Relaxed structures: Li2NiMn3O8

Biaxial strain was applied to Li2NiMn3O8 in the (0001) plane. Positive strain is tensile. Indices refer to the conventional cell of the ordered crystal (R-3m). On the cubic axes of the simpler crystal in which Mn and Ni aren't told apart, (0001) is of the type {111}. The atoms and the rest of the lattice relaxed, so that the only stress is the imposed one.

Li2NiMn3O8 (R-3m), spin-polarized, not the ground state, relaxed in PBE:
{"group": "R-3m", "cell": {"a": 5.771, "c": 14.506}, "sites": [["Li", "6c", 0, 0, 0.1194], ["Mn", "9e", 0, 0.5, 0], ["Ni", "3b", 0, 0, 0.5], ["O", "6c", 0, 0, 0.2632], ["O", "18h", 0.0286, 0.5143, 0.2614]]}

Li2NiMn3O8 (R-3m), -1% biaxial strain in the (0001) plane, spin-polarized, not the ground state, relaxed in PBE:
{"group": "R-3m", "cell": {"a": 5.713, "c": 14.602}, "sites": [["Li", "6c", 0, 0, 0.1209], ["Mn", "9e", 0, 0.5, 0], ["Ni", "3b", 0, 0, 0.5], ["O", "6c", 0, 0, 0.2632], ["O", "18h", 0.0273, 0.5137, 0.2612]]}

Li2NiMn3O8 (R-3m), -0.5% biaxial strain in the (0001) plane, spin-polarized, not the ground state, relaxed in PBE:
{"group": "R-3m", "cell": {"a": 5.742, "c": 14.555}, "sites": [["Li", "6c", 0, 0, 0.1201], ["Mn", "9e", 0, 0.5, 0], ["Ni", "3b", 0, 0, 0.5], ["O", "6c", 0, 0, 0.2632], ["O", "18h", 0.0279, 0.514, 0.2613]]}

Li2NiMn3O8 (R-3m), +0.5% biaxial strain in the (0001) plane, spin-polarized, not the ground state, relaxed in PBE:
{"group": "R-3m", "cell": {"a": 5.8, "c": 14.456}, "sites": [["Li", "6c", 0, 0, 0.1187], ["Mn", "9e", 0, 0.5, 0], ["Ni", "3b", 0, 0, 0.5], ["O", "6c", 0, 0, 0.2631], ["O", "18h", 0.0293, 0.5146, 0.2615]]}

Li2NiMn3O8 (R-3m), +1% biaxial strain in the (0001) plane, spin-polarized, not the ground state, relaxed in PBE:
{"group": "R-3m", "cell": {"a": 5.829, "c": 14.406}, "sites": [["Li", "6c", 0, 0, 0.118], ["Mn", "9e", 0, 0.5, 0], ["Ni", "3b", 0, 0, 0.5], ["O", "6c", 0, 0, 0.2631], ["O", "18h", 0.0299, 0.515, 0.2617]]}

Li2NiMn3O8 (R-3m), +1% biaxial strain in the (0001) plane, other dimensions held, spin-polarized, not the ground state, relaxed in PBE:
{"group": "R-3m", "cell": {"a": 5.829, "c": 14.506}, "sites": [["Li", "6c", 0, 0, 0.1179], ["Mn", "9e", 0, 0.5, 0], ["Ni", "3b", 0, 0, 0.5], ["O", "6c", 0, 0, 0.2635], ["O", "18h", 0.0304, 0.5152, 0.2618]]}
